Crystal record: Y3In3Bi2O14 (C2)

This crystal was derived from Y3BiO7 (Cmcm) by replacing 50% of the Y by In in an ordered pattern.

How was it computed?
We optimised the atoms and lattice with plane-wave r2SCAN in our DFT code, keeping the symmetry. We then ran G0W0@HSE06 (VASP) on the result.

Computing times, on virtual CPUs of a shared AMD EPYC server
Method | k-points | One run
r2SCAN (our DFT code) | 5×5×4 | 3.5 min on 1 CPU
r2SCAN (our DFT code, second run) | 5×5×4 | 80 s on 2 CPUs
DD-r2SCANH (VASP) | 3×3×3 | not given
HSE06 (VASP) | 3×3×3 | not given
G0W0@HSE06 (VASP) | 2×2×1 | not given
evGW@r2SCAN (VASP) | 2×2×1 | not given
One run is the wall time to compute the 22-atom cell from scratch, at fixed geometry with those k-points, plus any analysis of its bands, orbitals and charges, which differs between methods. One run of DD-r2SCANH (VASP) leaves out the run for its permittivity.

The G0W0@HSE06 gap is rough, as its basis and k-mesh aren't fully converged. Spin-orbit coupling is left out of the properties listed below, though the crystal holds Bi.

Where are the atoms?
The crystal is monoclinic, C2 (No. 5), with a = 10.500 Å, b = 7.443 Å, c = 7.542 Å, β = 90.9°. Its sites are O 4c (0.1371, 0.006, 0.261), 4c (0.4146, 0.005, 0.247), 4c (0.3688, 0.484, 0.258), 4c (0.1254, 0.712, 0.037), 4c (0.1290, 0.290, 0.030), 4c (0.1313, 0.305, 0.467), 4c (0.3735, 0.213, 0.529); In 2b (0, 0.970, 1/2), 4c (0.2580, 0.237, 0.256); Y 2a (0, 0.986, 0), 4c (0.2317, 0.266, 0.746); Bi 2b (0, 0.504, 1/2), 2a (0, 0.501, 0).

What is known of its stability?
At 0 K, r2SCAN finds no imaginary vibration at the zone centre, though PBEsol in our DFT code finds a vibration that is very soft or unstable.

What does the calculation predict?
Property | r2SCAN | G0W0@HSE06
Band gap (eV) | 1.57 | 2.85
Formation energy (eV/atom) | −2.213 | n/a
Volume per atom (Å³) | 13.39 | n/a
Harmonic-mean electron mass (m_e) | 0.318 | n/a

In r2SCAN the gap is nearly direct; the valence edge is mainly O p. evGW@r2SCAN tends to overestimate gaps. The self-consistent evGW@r2SCAN in the program VASP gives a band gap of 2.76 eV. AK13 in the program VASP disagrees on the harmonic-mean electron mass, giving 0.452 m_e.